Relaxed structures: Cd5Hg3Se6Te2

One point defect at a time was put into Cd5Hg3Se6Te2: Se vacancy (site 3 of 6); Te vacancy (next to 2 Cd and 2 Hg); Hg interstitial. The perfect cell has 32 atoms. Its lattice was held, and the atoms relaxed.

A neutral Se vacancy (site 3 of 6) in Cd5Hg3Se6Te2 (P1), 32-atom cell, relaxed in r2SCAN:
31
Lattice="-0.0002 -8.867 0.0009 -9.6027 -2.2169 0.0154 -0.4874 -2.2156 -11.4876" pbc="T T T"
Hg -0.551 -6.733 -11.442
Se -8.434 -11.025 -11.294
Se -8.621 -6.674 -11.051
Hg -4.052 -4.329 -10.036
Se -2.409 -11.069 -9.676
Hg -4.034 -8.895 -9.703
Se -2.523 -6.608 -9.657
Cd -7.48 -11.047 -8.751
Cd -7.588 -6.664 -8.589
Se -6.109 -4.424 -8.277
Se -6.132 -8.848 -7.994
Cd -1.37 -6.622 -7.233
Cd -1.394 -2.292 -7.219
Se -9.519 -11.111 -6.922
Se -9.461 -6.697 -6.645
Cd -5.124 -4.327 -5.782
Te -3.565 -6.642 -5.412
Te -3.626 -1.993 -5.416
Cd -5.629 -8.665 -5.217
Cd -8.955 -11.666 -4.421
Cd -8.099 -7.073 -4.209
Se -7.077 -4.539 -3.938
Hg -2.377 -2.355 -2.897
Hg -2.444 -6.497 -2.833
Se -0.71 -4.465 -2.578
Se -0.952 -8.844 -2.495
Cd -6.29 -8.627 -2.118
Cd -6.175 -4.373 -1.385
Te -4.628 -2.032 -1.188
Te -4.542 -6.634 -0.955
Hg -9.448 -11.022 0.005

A neutral Se vacancy (site 3 of 6) in Cd5Hg3Se6Te2 (P1), 32-atom cell, relaxed in PBEsol:
31
Lattice="-0.0005 -8.7736 0.0019 -9.5364 -2.194 0.0101 -0.4905 -2.1909 -11.3913" pbc="T T T"
Hg -9.886 -13.092 -11.368
Hg -0.523 -6.646 -11.353
Se -8.37 -10.911 -11.21
Se -8.557 -6.597 -10.962
Hg -4.028 -4.303 -9.947
Se -2.406 -10.955 -9.592
Hg -4.019 -8.798 -9.644
Se -2.507 -6.545 -9.592
Cd -7.428 -10.929 -8.68
Cd -7.543 -6.602 -8.511
Se -6.068 -4.382 -8.207
Se -6.084 -8.756 -7.918
Cd -1.383 -6.554 -7.176
Cd -1.395 -2.263 -7.151
Se -9.462 -10.99 -6.876
Se -9.408 -6.63 -6.588
Cd -5.089 -4.28 -5.732
Te -3.553 -6.581 -5.364
Te -3.614 -1.957 -5.373
Cd -5.612 -8.57 -5.161
Cd -8.891 -11.532 -4.392
Cd -8.056 -6.994 -4.174
Se -7.028 -4.493 -3.905
Hg -2.357 -2.316 -2.884
Hg -2.415 -6.454 -2.813
Se -0.716 -4.42 -2.556
Se -0.946 -8.754 -2.462
Cd -6.25 -8.539 -2.118
Cd -6.12 -4.317 -1.379
Te -4.591 -1.997 -1.182
Te -4.514 -6.569 -0.958

A neutral Te vacancy (next to 2 Cd and 2 Hg) in Cd5Hg3Se6Te2 (P1), 32-atom cell, relaxed in r2SCAN:
31
Lattice="-0.0002 -8.867 0.0009 -9.6027 -2.2169 0.0154 -0.4874 -2.2156 -11.4876" pbc="T T T"
Hg -0.611 -6.609 -11.462
Se -8.597 -11.055 -11.088
Se -8.552 -6.703 -11.043
Hg -4.053 -8.841 -10.792
Hg -3.85 -4.434 -9.757
Se -2.474 -11.019 -9.713
Se -2.5 -6.721 -9.575
Cd -7.419 -11.023 -8.663
Cd -7.433 -6.714 -8.589
Se -5.851 -8.859 -8.513
Se -6.057 -4.441 -8.19
Cd -1.307 -2.215 -7.322
Cd -1.417 -6.661 -7.107
Se -9.465 -11.067 -6.887
Se -9.487 -6.675 -6.84
Cd -5.044 -8.808 -5.926
Cd -5.12 -4.503 -5.687
Te -3.457 -2.227 -5.46
Te -3.449 -6.666 -5.008
Cd -8.655 -11.054 -4.351
Cd -8.705 -6.698 -4.262
Se -7.097 -8.855 -4.078
Se -7.204 -4.455 -3.966
Hg -2.168 -2.163 -2.939
Se -0.944 -8.732 -2.487
Se -1.033 -4.521 -2.457
Hg -3.064 -6.659 -2.015
Cd -6.457 -9.226 -1.566
Cd -6.417 -4.052 -1.517
Te -4.422 -2.189 -1.021
Hg -0.017 -0.083 0.001

A neutral Te vacancy (next to 2 Cd and 2 Hg) in Cd5Hg3Se6Te2 (P1), 32-atom cell, relaxed in PBEsol:
31
Lattice="-0.0005 -8.7736 0.0019 -9.5364 -2.194 0.0101 -0.4905 -2.1909 -11.3913" pbc="T T T"
Hg -0.59 -6.539 -11.371
Se -8.547 -10.939 -10.992
Se -8.502 -6.628 -10.95
Hg -3.977 -8.746 -10.664
Hg -3.857 -4.389 -9.692
Se -2.459 -10.911 -9.638
Se -2.483 -6.642 -9.504
Cd -7.373 -10.899 -8.582
Cd -7.389 -6.647 -8.515
Se -5.803 -8.763 -8.447
Se -6.022 -4.393 -8.121
Cd -1.309 -2.193 -7.262
Cd -1.435 -6.59 -7.042
Se -9.413 -10.948 -6.838
Se -9.433 -6.608 -6.79
Cd -5.013 -8.703 -5.88
Cd -5.082 -4.466 -5.64
Te -3.444 -2.203 -5.424
Te -3.418 -6.598 -4.949
Cd -8.603 -10.935 -4.322
Cd -8.657 -6.624 -4.234
Se -7.055 -8.758 -4.057
Se -7.161 -4.407 -3.948
Hg -2.199 -2.144 -2.915
Se -0.952 -8.643 -2.47
Se -1.038 -4.475 -2.437
Hg -2.979 -6.595 -1.981
Cd -6.42 -9.132 -1.564
Cd -6.381 -4.007 -1.515
Te -4.393 -2.164 -1.014
Hg -0.001 -0.073 -0.008

A neutral Hg interstitial in Cd5Hg3Se6Te2 (P1), 32-atom cell, relaxed in r2SCAN:
33
Lattice="-0.0002 -8.867 0.0009 -9.6027 -2.2169 0.0154 -0.4874 -2.2156 -11.4876" pbc="T T T"
Hg -10.007 -8.866 -11.326
Se -8.651 -11.133 -11.065
Se -8.649 -6.609 -11.08
Hg -3.937 -8.838 -9.815
Hg -3.937 -4.467 -9.786
Se -2.471 -11.082 -9.683
Se -2.412 -6.653 -9.609
Cd -7.533 -11.089 -8.655
Cd -7.492 -6.64 -8.698
Se -6.116 -8.872 -8.25
Se -6.118 -4.424 -8.242
Cd -1.277 -2.233 -7.342
Cd -1.233 -6.63 -7.25
Se -9.491 -11.102 -6.856
Se -9.442 -6.627 -6.887
Cd -5.24 -8.878 -5.778
Cd -5.236 -4.421 -5.753
Te -3.468 -6.575 -5.554
Te -3.45 -2.289 -5.56
Cd -8.595 -6.607 -4.39
Cd -8.672 -11.106 -4.323
Se -7.304 -8.867 -3.981
Se -7.162 -4.413 -3.944
Hg -4.064 -8.872 -3.198
Hg -2.445 -6.42 -2.872
Hg -2.493 -2.475 -2.84
Se -0.995 -8.889 -2.55
Se -0.802 -4.427 -2.44
Cd -6.306 -8.854 -1.425
Cd -6.277 -4.432 -1.444
Te -4.575 -6.579 -0.902
Te -4.589 -2.276 -0.878
Hg -0.118 -8.882 -0.103

A neutral Hg interstitial in Cd5Hg3Se6Te2 (P1), 32-atom cell, relaxed in PBEsol:
33
Lattice="-0.0005 -8.7736 0.0019 -9.5364 -2.194 0.0101 -0.4905 -2.1909 -11.3913" pbc="T T T"
Hg -9.97 -8.759 -11.255
Se -8.604 -11.001 -10.967
Se -8.581 -6.541 -10.992
Hg -3.918 -8.747 -9.749
Hg -3.94 -4.415 -9.727
Se -2.469 -10.97 -9.604
Se -2.416 -6.577 -9.531
Cd -7.496 -10.978 -8.574
Cd -7.459 -6.564 -8.615
Se -6.085 -8.777 -8.206
Se -6.077 -4.378 -8.166
Cd -1.294 -2.217 -7.277
Cd -1.248 -6.562 -7.191
Se -9.447 -10.989 -6.799
Se -9.393 -6.562 -6.82
Cd -5.213 -8.781 -5.762
Cd -5.205 -4.375 -5.692
Te -3.455 -6.514 -5.495
Te -3.441 -2.253 -5.501
Cd -8.614 -10.989 -4.299
Cd -8.531 -6.558 -4.345
Se -7.227 -8.788 -3.94
Se -7.125 -4.371 -3.913
Hg -4.058 -8.77 -3.185
Hg -2.391 -6.388 -2.846
Hg -2.418 -2.383 -2.83
Se -0.978 -8.78 -2.511
Se -0.804 -4.375 -2.422
Cd -6.258 -8.772 -1.389
Cd -6.224 -4.389 -1.443
Te -4.533 -6.52 -0.919
Te -4.541 -2.254 -0.906
Hg -0.08 -8.786 -0.063
